Relaxed structures: UMn2Ge2

Biaxial strain was applied to UMn2Ge2 in the (001) plane. Positive strain is tensile. The atoms and the rest of the lattice relaxed, so that the only stress is the imposed one.

UMn2Ge2 (I4/mmm), spin-polarized, relaxed in LDA:
{"group": "I4/mmm", "cell": {"a": 3.844, "c": 10.339}, "sites": [["Ge", "4e", 0, 0, 0.3808], ["Mn", "4d", 0, 0.5, 0.25], ["U", "2a", 0, 0, 0]]}

UMn2Ge2 (I4/mmm), spin-polarized, relaxed in r2SCAN (doubtful):
{"group": "I4/mmm", "cell": {"a": 4.064, "c": 11.303}, "sites": [["Ge", "4e", 0, 0, 0.3868], ["Mn", "4d", 0, 0.5, 0.25], ["U", "2a", 0, 0, 0]]}

UMn2Ge2 (I4/mmm), spin-polarized, relaxed in HSE06 (doubtful):
{"group": "I4/mmm", "cell": {"a": 4.119, "c": 11.492}, "sites": [["Ge", "4e", 0, 0, 0.3887], ["Mn", "4d", 0, 0.5, 0.25], ["U", "2a", 0, 0, 0]]}

UMn2Ge2 (I4/mmm), spin-polarized, relaxed in HISS (doubtful):
{"group": "I4/mmm", "cell": {"a": 4.171, "c": 11.421}, "sites": [["Ge", "4e", 0, 0, 0.3883], ["Mn", "4d", 0, 0.5, 0.25], ["U", "2a", 0, 0, 0]]}

UMn2Ge2 (I4/mmm), +1.2% biaxial strain in the (001) plane, spin-polarized, relaxed in PBEsol:
{"group": "I4/mmm", "cell": {"a": 3.903, "c": 10.509}, "sites": [["Ge", "4e", 0, 0, 0.382], ["Mn", "4d", 0, 0.5, 0.25], ["U", "2a", 0, 0, 0]]}

UMn2Ge2 (I4/mmm), +1.2% biaxial strain in the (001) plane, spin-polarized, relaxed in r2SCAN (doubtful):
{"group": "I4/mmm", "cell": {"a": 4.114, "c": 11.232}, "sites": [["Ge", "4e", 0, 0, 0.3862], ["Mn", "4d", 0, 0.5, 0.25], ["U", "2a", 0, 0, 0]]}

UMn2Ge2 (I4/mmm), +1.2% biaxial strain in the (001) plane, spin-polarized, relaxed in HSE06 (doubtful):
{"group": "I4/mmm", "cell": {"a": 4.169, "c": 11.392}, "sites": [["Ge", "4e", 0, 0, 0.3879], ["Mn", "4d", 0, 0.5, 0.25], ["U", "2a", 0, 0, 0]]}

UMn2Ge2 (I4/mmm), +1.2% biaxial strain in the (001) plane, spin-polarized, relaxed in HISS (doubtful):
{"group": "I4/mmm", "cell": {"a": 4.221, "c": 11.325}, "sites": [["Ge", "4e", 0, 0, 0.3875], ["Mn", "4d", 0, 0.5, 0.25], ["U", "2a", 0, 0, 0]]}

UMn2Ge2 (I4/mmm), +2.4% biaxial strain in the (001) plane, spin-polarized, relaxed in PBEsol:
{"group": "I4/mmm", "cell": {"a": 3.95, "c": 10.371}, "sites": [["Ge", "4e", 0, 0, 0.3812], ["Mn", "4d", 0, 0.5, 0.25], ["U", "2a", 0, 0, 0]]}

UMn2Ge2 (I4/mmm), +2.4% biaxial strain in the (001) plane, spin-polarized, relaxed in r2SCAN (doubtful):
{"group": "I4/mmm", "cell": {"a": 4.163, "c": 11.155}, "sites": [["Ge", "4e", 0, 0, 0.3854], ["Mn", "4d", 0, 0.5, 0.25], ["U", "2a", 0, 0, 0]]}

UMn2Ge2 (I4/mmm), +2.4% biaxial strain in the (001) plane, spin-polarized, relaxed in HSE06 (doubtful):
{"group": "I4/mmm", "cell": {"a": 4.218, "c": 11.293}, "sites": [["Ge", "4e", 0, 0, 0.387], ["Mn", "4d", 0, 0.5, 0.25], ["U", "2a", 0, 0, 0]]}

UMn2Ge2 (I4/mmm), +2.4% biaxial strain in the (001) plane, spin-polarized, relaxed in HISS (doubtful):
{"group": "I4/mmm", "cell": {"a": 4.271, "c": 11.237}, "sites": [["Ge", "4e", 0, 0, 0.3867], ["Mn", "4d", 0, 0.5, 0.25], ["U", "2a", 0, 0, 0]]}

UMn2Ge2 (I4/mmm), +3.6% biaxial strain in the (001) plane, spin-polarized, relaxed in PBEsol:
{"group": "I4/mmm", "cell": {"a": 3.996, "c": 10.206}, "sites": [["Ge", "4e", 0, 0, 0.3797], ["Mn", "4d", 0, 0.5, 0.25], ["U", "2a", 0, 0, 0]]}

UMn2Ge2 (I4/mmm), +3.6% biaxial strain in the (001) plane, spin-polarized, relaxed in r2SCAN (doubtful):
{"group": "I4/mmm", "cell": {"a": 4.212, "c": 11.074}, "sites": [["Ge", "4e", 0, 0, 0.3845], ["Mn", "4d", 0, 0.5, 0.25], ["U", "2a", 0, 0, 0]]}

UMn2Ge2 (I4/mmm), +3.6% biaxial strain in the (001) plane, spin-polarized, relaxed in HSE06 (doubtful):
{"group": "I4/mmm", "cell": {"a": 4.268, "c": 11.2}, "sites": [["Ge", "4e", 0, 0, 0.386], ["Mn", "4d", 0, 0.5, 0.25], ["U", "2a", 0, 0, 0]]}

UMn2Ge2 (I4/mmm), +3.6% biaxial strain in the (001) plane, spin-polarized, relaxed in HISS (doubtful):
{"group": "I4/mmm", "cell": {"a": 4.321, "c": 11.153}, "sites": [["Ge", "4e", 0, 0, 0.3859], ["Mn", "4d", 0, 0.5, 0.25], ["U", "2a", 0, 0, 0]]}

UMn2Ge2 (I4/mmm), +3.6% biaxial strain in the (001) plane, other dimensions held, spin-polarized, relaxed in PBEsol:
{"group": "I4/mmm", "cell": {"a": 3.996, "c": 10.635}, "sites": [["Ge", "4e", 0, 0, 0.3808], ["Mn", "4d", 0, 0.5, 0.25], ["U", "2a", 0, 0, 0]]}

UMn2Ge2 (I4/mmm), +3.6% biaxial strain in the (001) plane, other dimensions held, spin-polarized, relaxed in r2SCAN (doubtful):
{"group": "I4/mmm", "cell": {"a": 4.212, "c": 11.305}, "sites": [["Ge", "4e", 0, 0, 0.3851], ["Mn", "4d", 0, 0.5, 0.25], ["U", "2a", 0, 0, 0]]}

UMn2Ge2 (I4/mmm), +3.6% biaxial strain in the (001) plane, other dimensions held, spin-polarized, relaxed in HSE06 (doubtful):
{"group": "I4/mmm", "cell": {"a": 4.268, "c": 11.488}, "sites": [["Ge", "4e", 0, 0, 0.3867], ["Mn", "4d", 0, 0.5, 0.25], ["U", "2a", 0, 0, 0]]}

UMn2Ge2 (I4/mmm), +3.6% biaxial strain in the (001) plane, other dimensions held, spin-polarized, relaxed in HISS (doubtful):
{"group": "I4/mmm", "cell": {"a": 4.321, "c": 11.421}, "sites": [["Ge", "4e", 0, 0, 0.3866], ["Mn", "4d", 0, 0.5, 0.25], ["U", "2a", 0, 0, 0]]}
